MgV3Sn (R-3m)

The starting structure is that of Fe3Sn2 (R-3m), with Fe replaced by V, and the Sn on one of its sites replaced by Mg.

Method
VASP relaxed the atoms and the lattice in PBE, with PBE PAW potentials (Mg, V_pv, Sn_d), a 520 eV cutoff, Gaussian smearing of 0.1 eV and 6×6×6 k-points along the computed cell's own vectors. The spins are collinear and spin–orbit coupling is left out, so no moment has an orbital part. An atom's moment is the part within a sphere round it, so the atoms' moments needn't add up to the cell's.

Computing times, on virtual CPUs of a shared server
Method | k-points | Work | Runs | Total CPU time
PBE (VASP) | 6×6×6 | 1 cell of 10 atoms, relaxed | 7 | 5.2 h
A total includes any relaxation, mostly from another method's geometry, and further runs for band edges, spin states, other properties or references, whose cells and meshes can differ.

A machine-learned potential finds that the relaxed structure, once disturbed, distorts and gains about 10 meV per atom or more. The PBE formation energy is against the pure elements, each relaxed by the same method, and has no fitted corrections. In a test on known compounds, such values lay typically 0.05 eV per atom from measured enthalpies, and over 0.18 in one case of ten.

Structure
The crystal is trigonal, R-3m (No. 166, hexagonal axes), with a = 5.432 Å, c = 20.685 Å. These and the sites are of the conventional cell, and the computed one has 10 atoms.

Element | Site | Position | Spin moment in PBE (μB)
Mg | 6c | 0, 0, 0.3338 | 0.00
V | 18h | 0.5057, 0.0115, 0.1240 | 0.00
Sn | 6c | 0, 0, 0.0801 | 0.00

Results
Property | Method and value
Net spin moment of the 10-atom cell | PBE gives 0.00 μB
Formation energy | PBE gives 0.142 eV/atom
Volume | PBE gives 17.62 Å³ per atom

In PBE the state given has no atom with a moment of 0.1 μB or more, and no gap or one of under 0.1 eV. Its spins started with sizes of 2.5 μB on V. The crystal was first relaxed from a start with parallel spins, and two other patterns of signs were then tried at that geometry. Both ended with much the same moments as the first. An order that wasn't tried may lie lower. The relaxation kept the symmetry of the atoms and their starting spins. Any distortions of under 0.02 Å were then averaged out.

As the formation energy is positive, the crystal is unstable against its elements in this method.